Relaxed structures: Sn3Bi4

In Sn3Bi4 at 2 GPa, every Sn atom was replaced by Si, Ge or Pb. Each began in the structure of Sn3Bi4, and the atoms and the lattice relaxed at 2 GPa within its symmetry.

Sn3Bi4 (P-43m), at 2 GPa, relaxed in optB88-vdW (VASP):
{"group": "P-43m", "cell": {"a": 6.331}, "sites": [["Bi", "4e", 0.2941, 0.2941, 0.7059], ["Sn", "3d", 0, 0, 0.5]]}

Sn3Bi4 (P-43m), at 2 GPa, relaxed in SCAN (VASP):
{"group": "P-43m", "cell": {"a": 6.267}, "sites": [["Bi", "4e", 0.294, 0.294, 0.706], ["Sn", "3d", 0, 0, 0.5]]}

Si3Bi4 (P-43m), at 2 GPa, relaxed in r2SCAN (VASP):
{"group": "P-43m", "cell": {"a": 5.944}, "sites": [["Bi", "4e", 0.281, 0.281, 0.719], ["Si", "3d", 0, 0, 0.5]]}

Si3Bi4 (P-43m), at 2 GPa, relaxed in PBEsol (GPAW):
{"group": "P-43m", "cell": {"a": 5.89}, "sites": [["Bi", "4e", 0.2842, 0.2842, 0.7158], ["Si", "3d", 0, 0, 0.5]]}

Si3Bi4 (P-43m), at 2 GPa, relaxed in SCAN (VASP):
{"group": "P-43m", "cell": {"a": 5.931}, "sites": [["Bi", "4e", 0.2836, 0.2836, 0.7164], ["Si", "3d", 0, 0, 0.5]]}

Ge3Bi4 (P-43m), at 2 GPa, relaxed in r2SCAN (VASP):
{"group": "P-43m", "cell": {"a": 6.026}, "sites": [["Bi", "4e", 0.2832, 0.2832, 0.7168], ["Ge", "3d", 0, 0, 0.5]]}

Ge3Bi4 (P-43m), at 2 GPa, relaxed in PBEsol (GPAW):
{"group": "P-43m", "cell": {"a": 5.967}, "sites": [["Bi", "4e", 0.2868, 0.2868, 0.7132], ["Ge", "3d", 0, 0, 0.5]]}

Ge3Bi4 (P-43m), at 2 GPa, relaxed in SCAN (VASP):
{"group": "P-43m", "cell": {"a": 6.0}, "sites": [["Bi", "4e", 0.286, 0.286, 0.714], ["Ge", "3d", 0, 0, 0.5]]}

Pb3Bi4 (P-43m), at 2 GPa, relaxed in r2SCAN (VASP):
{"group": "P-43m", "cell": {"a": 6.398}, "sites": [["Bi", "4e", 0.2976, 0.2976, 0.7024], ["Pb", "3d", 0, 0, 0.5]]}

Pb3Bi4 (P-43m), at 2 GPa, relaxed in PBEsol (GPAW):
{"group": "P-43m", "cell": {"a": 6.306}, "sites": [["Bi", "4e", 0.3047, 0.3047, 0.6953], ["Pb", "3d", 0, 0, 0.5]]}

Pb3Bi4 (P-43m), at 2 GPa, relaxed in optB88-vdW (VASP):
{"group": "P-43m", "cell": {"a": 6.406}, "sites": [["Bi", "4e", 0.3035, 0.3035, 0.6965], ["Pb", "3d", 0, 0, 0.5]]}

Pb3Bi4 (P-43m), at 2 GPa, relaxed in SCAN (VASP):
{"group": "P-43m", "cell": {"a": 6.349}, "sites": [["Bi", "4e", 0.3, 0.3, 0.7], ["Pb", "3d", 0, 0, 0.5]]}
